Relaxed structures: B5N3PAs

One point defect at a time was put into B5N3PAs: B-on-N antisite (site 1 of 3); As vacancy; P-on-As antisite. The perfect cell has 50 atoms. Its lattice was held, and the atoms relaxed.

B5N3PAs (Imm2), relaxed in r2SCAN+D3(BJ):
{"group": "Imm2", "cell": {"a": 2.854, "b": 2.866, "c": 20.166}, "sites": [["As", "2b", 0, 0.5, 0.9596], ["B", "2a", 0, 0, 0.0251], ["B", "2a", 0, 0, 0.1931], ["B", "2a", 0, 0, 0.3953], ["B", "2a", 0, 0, 0.6091], ["B", "2a", 0, 0, 0.7774], ["N", "2b", 0, 0.5, 0.1509], ["N", "2b", 0, 0.5, 0.5671], ["N", "2b", 0, 0.5, 0.7346], ["P", "2b", 0, 0.5, 0.3378]]}

A neutral B-on-N antisite (site 1 of 3) in B5N3PAs (Imm2), 50-atom cell, relaxed in r2SCAN:
50
Lattice="-2.8745 -5.7272 0 5.7491 -2.8636 0 1.4373 -4.2954 10.1136" pbc="T T T"
B -0.004 -5.621 0.542
B 2.878 -2.97 0.542
B 2.875 -8.591 0.562
B 2.869 -5.761 0.562
B 0.005 -2.83 0.562
B 0 -7.159 1.292
N 2.921 -7.17 1.36
N 2.873 -4.356 1.369
N 0.002 -4.235 1.369
N -0.046 -1.42 1.36
B -1.428 -7.155 2.223
B 1.428 -7.163 2.223
B 4.313 -7.155 2.24
B 4.311 -4.3 2.24
B 1.437 -4.295 2.257
N 1.46 -8.621 3.092
N -1.46 -5.697 3.092
N 1.457 -5.7 3.095
N 4.312 -5.727 3.074
N 1.418 -2.891 3.095
B 2.875 -8.591 3.907
B -0.004 -5.732 3.898
B 2.862 -5.715 3.914
B 0.013 -2.876 3.914
B 2.878 -2.858 3.898
N 0 -7.159 4.738
N 2.882 -10.03 4.754
N 2.867 -7.151 4.754
N -0.004 -4.298 4.76
N 2.879 -4.292 4.76
B -1.442 -7.161 5.582
B 1.442 -7.157 5.582
B 4.314 -7.158 5.588
B 1.437 -4.295 5.598
B 4.309 -4.296 5.588
P -1.452 -8.583 6.817
P 1.43 -8.592 6.802
P 4.319 -8.589 6.802
P 1.452 -5.735 6.817
P 4.312 -5.727 6.818
B 2.875 -8.591 7.931
B -0.016 -8.586 7.951
B 0.016 -5.732 7.951
B 2.888 -5.732 7.989
B 5.736 -5.722 7.989
As 0.006 -10.005 9.259
As 2.856 -9.995 9.263
As 0 -7.159 9.261
As 2.893 -7.187 9.263
As 5.744 -7.177 9.259

A neutral B-on-N antisite (site 1 of 3) in B5N3PAs (Imm2), 50-atom cell, relaxed in PBEsol:
50
Lattice="-2.8618 -5.7039 0 5.7235 -2.8519 0 1.4309 -4.2779 10.1052" pbc="T T T"
B 2.862 -8.556 0.577
B 2.857 -5.742 0.577
B -0.004 -5.587 0.555
B 2.865 -2.969 0.555
B 0.005 -2.814 0.577
B 0 -7.13 1.289
N 2.908 -7.143 1.368
N 2.859 -4.342 1.378
N 0.002 -4.214 1.378
N -0.046 -1.413 1.368
B -1.429 -7.125 2.225
B 1.429 -7.134 2.225
B 4.297 -7.126 2.242
B 4.289 -4.281 2.242
B 1.431 -4.278 2.256
N 1.452 -8.582 3.088
N -1.452 -5.677 3.088
N 1.45 -5.682 3.091
N 4.293 -5.704 3.075
N 1.412 -2.874 3.091
B 2.862 -8.556 3.904
B -0.003 -5.713 3.889
B 2.851 -5.692 3.909
B 0.011 -2.864 3.909
B 2.865 -2.843 3.889
N 2.868 -9.989 4.744
N 0 -7.13 4.73
N 2.856 -7.123 4.744
N -0.003 -4.282 4.749
N 2.865 -4.273 4.749
B -1.434 -7.132 5.562
B 1.434 -7.128 5.562
B 4.295 -7.13 5.566
B 1.431 -4.278 5.576
B 4.29 -4.278 5.566
P 1.422 -8.558 6.789
P 4.301 -8.554 6.789
P -1.447 -8.547 6.804
P 1.447 -5.712 6.804
P 4.293 -5.704 6.804
B -0.017 -8.551 7.943
B 2.862 -8.556 7.921
B 0.017 -5.708 7.943
B 2.876 -5.71 7.982
B 5.709 -5.698 7.982
As 0.005 -9.964 9.261
As 2.844 -9.953 9.265
As 2.88 -7.159 9.265
As 0 -7.13 9.261
As 5.718 -7.148 9.261

A neutral B-on-N antisite (site 1 of 3) in B5N3PAs (Imm2), 50-atom cell, relaxed in r2SCAN+D3(BJ):
50
Lattice="-2.8655 -5.7075 0 5.7311 -2.8537 0 1.4328 -4.2806 10.0831" pbc="T T T"
B -0.004 -5.601 0.542
B 2.869 -2.961 0.542
B 2.866 -8.561 0.562
B 2.86 -5.741 0.561
B 0.005 -2.82 0.561
B 0 -7.134 1.286
N 2.911 -7.146 1.357
N 2.864 -4.341 1.366
N 0.002 -4.22 1.366
N -0.046 -1.415 1.357
B -1.424 -7.13 2.217
B 1.424 -7.139 2.217
B 4.3 -7.13 2.233
B 1.433 -4.281 2.249
B 4.297 -4.285 2.233
N 1.455 -8.591 3.082
N -1.455 -5.678 3.082
N 1.452 -5.682 3.085
N 4.298 -5.707 3.066
N 1.413 -2.879 3.085
B 2.866 -8.561 3.896
B -0.003 -5.713 3.886
B 2.853 -5.695 3.902
B 0.012 -2.866 3.902
B 2.869 -2.848 3.886
N 2.873 -9.996 4.739
N 0 -7.134 4.724
N 2.859 -7.127 4.739
N -0.004 -4.284 4.745
N 2.869 -4.277 4.745
B -1.437 -7.136 5.564
B 1.437 -7.132 5.564
B 4.301 -7.134 5.569
B 1.433 -4.281 5.579
B 4.296 -4.281 5.569
P -1.448 -8.553 6.796
P 1.426 -8.563 6.781
P 4.305 -8.56 6.781
P 1.448 -5.716 6.796
P 4.298 -5.707 6.797
B -0.016 -8.556 7.928
B 2.866 -8.561 7.907
B 0.016 -5.712 7.928
B 2.879 -5.712 7.965
B 5.718 -5.703 7.965
As 0.005 -9.97 9.233
As 2.846 -9.961 9.236
As 2.885 -7.162 9.236
As 5.726 -7.152 9.233
As 0 -7.134 9.234

A neutral As vacancy in B5N3PAs (Imm2), 50-atom cell, relaxed in r2SCAN:
49
Lattice="-2.8745 -5.7272 0 5.7491 -2.8636 0 1.4373 -4.2954 10.1136" pbc="T T T"
B 2.875 -8.591 0.505
B 0.106 -5.705 0.488
B 2.768 -2.886 0.488
B 3.345 -5.734 0.587
B -0.47 -2.857 0.587
N 0 -7.159 1.315
N 2.9 -7.19 1.391
N -0.017 -4.323 1.396
N 2.891 -4.268 1.396
N -0.026 -1.401 1.391
B -1.455 -7.173 2.189
B 4.32 -7.228 2.229
B 1.455 -7.145 2.189
B 1.437 -4.295 2.202
B 4.304 -4.227 2.229
N 1.44 -5.732 3.049
N 1.435 -2.859 3.049
N 1.435 -8.562 3.068
N -1.435 -5.756 3.068
N 4.312 -5.727 3.069
B 2.875 -8.591 3.89
B 0.002 -5.751 3.898
B 2.896 -5.724 3.883
B -0.021 -2.867 3.883
B 2.872 -2.84 3.898
N 2.844 -10.02 4.73
N 0 -7.159 4.743
N 2.905 -7.162 4.73
N -0.003 -4.287 4.742
N 2.878 -4.304 4.742
B -1.527 -7.157 5.565
B 1.527 -7.161 5.565
B 4.326 -7.157 5.594
B 1.437 -4.295 5.582
B 4.297 -4.297 5.594
P -1.434 -8.579 6.815
P 1.444 -8.572 6.838
P 4.305 -8.61 6.838
P 1.434 -5.739 6.815
P 4.312 -5.727 6.893
B 0.002 -8.075 7.921
B -0.002 -6.243 7.921
B 2.875 -8.591 8.022
B 5.786 -5.863 8.03
B 2.838 -5.591 8.03
As 3.179 -10.076 9.346
As 0.054 -9.722 9.256
As 5.695 -7.46 9.256
As 2.57 -7.105 9.346

A neutral As vacancy in B5N3PAs (Imm2), 50-atom cell, relaxed in PBEsol:
49
Lattice="-2.8618 -5.7039 0 5.7235 -2.8519 0 1.4309 -4.2779 10.1052" pbc="T T T"
B 2.862 -8.556 0.516
B 0.111 -5.68 0.498
B 2.751 -2.876 0.498
B 3.333 -5.71 0.599
B -0.471 -2.846 0.599
N 0 -7.13 1.316
N 2.883 -7.158 1.391
N -0.014 -4.301 1.396
N 2.875 -4.255 1.396
N -0.022 -1.398 1.391
B 4.299 -7.19 2.227
B -1.445 -7.143 2.186
B 1.445 -7.117 2.186
B 1.431 -4.278 2.199
B 4.286 -4.218 2.227
N 1.43 -5.708 3.046
N 1.431 -2.847 3.046
N 1.427 -8.528 3.064
N -1.427 -5.732 3.064
N 4.293 -5.704 3.062
B 2.862 -8.556 3.883
B 0.002 -5.723 3.892
B 2.878 -5.702 3.877
B -0.016 -2.853 3.877
B 2.86 -2.833 3.892
N 2.833 -9.98 4.721
N 0 -7.13 4.74
N 2.89 -7.132 4.721
N -0.002 -4.269 4.732
N 2.864 -4.287 4.732
B -1.508 -7.128 5.548
B 1.508 -7.131 5.548
B 4.304 -7.127 5.575
B 1.431 -4.278 5.561
B 4.281 -4.281 5.575
P 4.288 -8.572 6.832
P -1.423 -8.547 6.811
P 1.435 -8.539 6.832
P 1.423 -5.712 6.811
P 4.293 -5.704 6.883
B 0.002 -8.031 7.931
B -0.002 -6.229 7.931
B 2.862 -8.556 8.022
B 5.761 -5.849 8.028
B 2.825 -5.558 8.028
As 3.176 -10.04 9.34
As 0.058 -9.668 9.252
As 5.666 -7.444 9.252
As 2.547 -7.072 9.34

A neutral As vacancy in B5N3PAs (Imm2), 50-atom cell, relaxed in r2SCAN+D3(BJ):
49
Lattice="-2.8655 -5.7075 0 5.7311 -2.8537 0 1.4328 -4.2806 10.0831" pbc="T T T"
B 2.866 -8.561 0.504
B 0.107 -5.685 0.487
B 2.758 -2.876 0.487
B 3.333 -5.714 0.583
B -0.468 -2.847 0.583
N 0 -7.134 1.311
N 2.89 -7.165 1.386
N -0.016 -4.307 1.391
N 2.881 -4.254 1.391
N -0.024 -1.396 1.386
B 4.306 -7.201 2.222
B -1.45 -7.148 2.182
B 1.45 -7.121 2.182
B 1.433 -4.281 2.195
B 4.291 -4.214 2.222
N 1.435 -5.712 3.04
N 1.431 -2.849 3.04
N 1.43 -8.533 3.059
N -1.43 -5.736 3.059
N 4.298 -5.707 3.059
B 2.866 -8.561 3.878
B 0.003 -5.73 3.886
B 2.885 -5.705 3.871
B -0.02 -2.856 3.871
B 2.863 -2.831 3.886
N 2.835 -9.985 4.715
N 0 -7.134 4.73
N 2.896 -7.137 4.715
N -0.003 -4.272 4.728
N 2.868 -4.289 4.728
B -1.52 -7.133 5.547
B 1.52 -7.136 5.547
B 4.312 -7.132 5.575
B 1.433 -4.281 5.563
B 4.284 -4.283 5.575
P -1.428 -8.55 6.796
P 4.292 -8.579 6.819
P 1.439 -8.543 6.819
P 1.428 -5.719 6.796
P 4.298 -5.707 6.872
B 0.002 -8.046 7.902
B -0.002 -6.222 7.902
B 2.866 -8.561 7.999
B 5.767 -5.845 8.007
B 2.829 -5.57 8.007
As 0.055 -9.686 9.229
As 5.676 -7.437 9.229
As 3.17 -10.042 9.317
As 2.561 -7.08 9.317

A neutral P-on-As antisite in B5N3PAs (Imm2), 50-atom cell, relaxed in r2SCAN:
50
Lattice="-2.8745 -5.7272 0 5.7491 -2.8636 0 1.4373 -4.2954 10.1136" pbc="T T T"
B 2.875 -8.591 0.504
B 0.012 -5.729 0.502
B 2.917 -5.728 0.465
B -0.043 -2.863 0.465
B 2.863 -2.861 0.502
N 2.883 -7.157 1.345
N -0.005 -4.295 1.343
N 2.879 -4.295 1.343
N -0.009 -1.434 1.345
N 0 -7.159 1.354
B -1.439 -7.163 2.199
B 1.439 -7.155 2.199
B 4.311 -7.16 2.198
B 1.437 -4.295 2.193
B 4.312 -4.295 2.198
N 1.438 -8.59 3.049
N -1.438 -5.728 3.049
N 1.437 -5.727 3.047
N 1.438 -2.864 3.047
N 4.312 -5.727 3.051
B 2.875 -8.591 3.907
B 0.001 -5.729 3.904
B 2.877 -5.728 3.906
B -0.002 -2.863 3.906
B 2.873 -2.862 3.904
N 0 -7.159 4.746
N 2.873 -10.018 4.751
N 2.876 -7.164 4.751
N 0.003 -4.291 4.751
N 2.872 -4.3 4.751
B -1.439 -7.159 5.618
B 1.439 -7.159 5.618
B 4.322 -7.163 5.621
B 1.437 -4.295 5.627
B 4.302 -4.292 5.621
P -1.426 -8.585 6.848
P 1.426 -8.582 6.847
P 4.323 -8.6 6.847
P 1.426 -5.733 6.848
P 4.312 -5.727 6.83
B 2.875 -8.591 7.991
B 2.876 -5.712 7.992
B 5.748 -5.743 7.992
B 0.001 -8.532 8.052
B -0.001 -5.786 8.052
As 0.006 -10.01 9.298
As 2.889 -10.029 9.284
P 0 -7.159 9.312
As 2.86 -7.152 9.284
As 5.743 -7.171 9.298

A neutral P-on-As antisite in B5N3PAs (Imm2), 50-atom cell, relaxed in PBEsol:
50
Lattice="-2.8618 -5.7039 0 5.7235 -2.8519 0 1.4309 -4.2779 10.1052" pbc="T T T"
B 2.862 -8.556 0.52
B 0.012 -5.706 0.518
B 2.904 -5.704 0.482
B -0.042 -2.851 0.482
B 2.849 -2.85 0.518
N 2.869 -7.127 1.35
N -0.004 -4.277 1.348
N 2.865 -4.279 1.348
N -0.008 -1.428 1.35
N 0 -7.13 1.358
B -1.433 -7.133 2.2
B 1.433 -7.127 2.2
B 4.292 -7.13 2.199
B 1.431 -4.278 2.194
B 4.293 -4.278 2.199
N 1.432 -8.556 3.047
N -1.432 -5.704 3.047
N 1.431 -5.704 3.045
N 4.293 -5.704 3.048
N 1.431 -2.852 3.045
B 2.862 -8.556 3.901
B 0.001 -5.705 3.898
B 2.863 -5.705 3.9
B -0.002 -2.851 3.9
B 2.86 -2.851 3.898
N 2.86 -9.977 4.743
N 0 -7.13 4.738
N 2.863 -7.135 4.743
N 0.003 -4.273 4.742
N 2.859 -4.283 4.742
B -1.432 -7.13 5.597
B 1.432 -7.13 5.597
B 4.302 -7.134 5.6
B 1.431 -4.278 5.607
B 4.283 -4.274 5.6
P 4.306 -8.565 6.835
P -1.418 -8.549 6.837
P 1.418 -8.547 6.835
P 1.418 -5.71 6.837
P 4.293 -5.704 6.817
B 2.862 -8.556 7.982
B 0.001 -8.493 8.046
B -0.001 -5.766 8.046
B 2.863 -5.687 7.983
B 5.722 -5.721 7.983
As 0.006 -9.968 9.295
As 2.878 -9.989 9.279
P 0 -7.13 9.315
As 2.846 -7.122 9.279
As 5.718 -7.144 9.295

A neutral P-on-As antisite in B5N3PAs (Imm2), 50-atom cell, relaxed in r2SCAN+D3(BJ):
50
Lattice="-2.8655 -5.7075 0 5.7311 -2.8537 0 1.4328 -4.2806 10.0831" pbc="T T T"
B 2.866 -8.561 0.504
B 0.011 -5.71 0.503
B 2.908 -5.708 0.465
B -0.043 -2.853 0.465
B 2.854 -2.852 0.503
N 2.874 -7.132 1.342
N -0.004 -4.28 1.34
N 2.87 -4.281 1.34
N -0.009 -1.429 1.342
N 0 -7.134 1.35
B -1.434 -7.138 2.193
B 1.434 -7.131 2.193
B 4.298 -7.135 2.192
B 1.433 -4.281 2.187
B 4.299 -4.28 2.192
N 1.434 -8.561 3.04
N -1.434 -5.708 3.04
N 1.433 -5.707 3.038
N 4.298 -5.707 3.042
N 1.433 -2.854 3.038
B 2.866 -8.561 3.895
B 0.001 -5.709 3.892
B 2.868 -5.708 3.894
B -0.002 -2.853 3.894
B 2.864 -2.853 3.892
N 2.864 -9.983 4.736
N 0 -7.134 4.732
N 2.867 -7.139 4.736
N 0.003 -4.276 4.736
N 2.863 -4.285 4.736
B -1.434 -7.134 5.598
B 1.434 -7.134 5.598
B 4.308 -7.138 5.602
B 1.433 -4.281 5.608
B 4.288 -4.277 5.602
P -1.422 -8.555 6.827
P 1.421 -8.552 6.826
P 4.31 -8.57 6.826
P 1.422 -5.714 6.827
P 4.298 -5.707 6.808
B 2.866 -8.561 7.967
B 0.001 -8.502 8.027
B -0.001 -5.766 8.027
B 2.867 -5.692 7.967
B 5.73 -5.723 7.967
As 0.005 -9.976 9.27
As 2.88 -9.995 9.256
P 0 -7.134 9.285
As 2.851 -7.128 9.256
As 5.726 -7.147 9.27
